Crystal record: InB2N3 (P63/m)

This crystal was modelled from AlB2N3 (P63/m; itself made from BN by substitution) by replacing Al by In.

How was it computed?
The geometry is from r2SCAN+rVV10 (our DFT code, 500 eV cutoff) under symmetry constraints. Single-point runs followed with G0W0@r2SCAN (VASP). Values from rVV10 (our DFT code) follow a separate relaxation.

Computing times, on virtual CPUs of a shared AMD EPYC server
Method | k-points | One run
r2SCAN+rVV10 (our DFT code) | 8×8×5 | 32 s on 1 CPU
r2SCAN+rVV10 (VASP) | 8×8×5 | not given
rVV10 (our DFT code) | 8×8×5 | 27 s on 1 CPU
r2SCAN+SOC (our DFT code) | 8×8×5 | 53 s on 1 CPU
M08-SO (VASP) | 4×4×3 | not given
HSE06 (our DFT code) | 8×8×5 | 39 s on 4 CPUs
G0W0@r2SCAN (VASP) | 4×4×3 | not given
evGW0@r2SCAN (VASP) | 4×4×3 | not given
G0W0+BSE (VASP) | 7×7×5 | not given
One run is the wall time to compute the 12-atom cell from scratch, at fixed geometry with those k-points, plus any analysis of its bands, orbitals and charges, which differs between methods. The time of a method with +BSE in its name includes its semilocal bands and screening, but not the run whose gap it borrows.

A machine-learned potential finds that this structure, once disturbed, distorts and gains at least 103 meV per atom. The G0W0@r2SCAN gap is rough, as its basis and k-mesh aren't fully converged.

What does the calculation predict?
Method | Band gap (eV) | Formation energy (eV/atom) | Volume per atom (Å³) | Harmonic-mean electron mass (m_e)
r2SCAN+rVV10 | 2.44 | −0.673 | 10.96 | 0.310
G0W0@r2SCAN | 3.31 | n/a | n/a | n/a
rVV10 | 2.11 | −0.552 | 11.50 | 0.320

In r2SCAN+rVV10 the gap is nearly direct; the valence edge is mainly N p; the conduction edge is mainly B p. The self-consistent evGW0@r2SCAN in the program VASP gives a band gap of 3.35 eV. M08-SO typically makes a semiconductor's gap 1.7 eV too wide. The hybrid M08-SO in the program VASP disagrees on the band gap, giving 5.53 eV. Excitons were added by the Bethe-Salpeter equation (G0W0+BSE, in VASP), on r2SCAN bands moved rigidly to the gap of G0W0@r2SCAN. The equation's k-mesh and limited bands can put its refractive index 5% off, or 10% near the absorption edge. Too narrow a borrowed gap puts the excitons too low by as much, and an index too high. In G0W0+BSE, the mean refractive index at 589 nm is 2.43.

What is known of its stability?
At 0 K, rVV10 finds almost no stiffness against one strain.

Where are the atoms?
The crystal is hexagonal (P63/m). Its primitive cell in POSCAR format:
InB2N3
1.0
4.8797 0 0
-2.4399 4.226 0
0 0 6.3781
B N In
4 6 2
Direct
0 0 0.25
0 0 0.75
0.6667 0.3333 0.25
0.3333 0.6667 0.75
0.6662 0.7489 0.75
0.7489 0.0827 0.25
0.2511 0.9173 0.75
0.3338 0.2511 0.25
0.0827 0.3338 0.75
0.9173 0.6662 0.25
0.6667 0.3333 0.75
0.3333 0.6667 0.25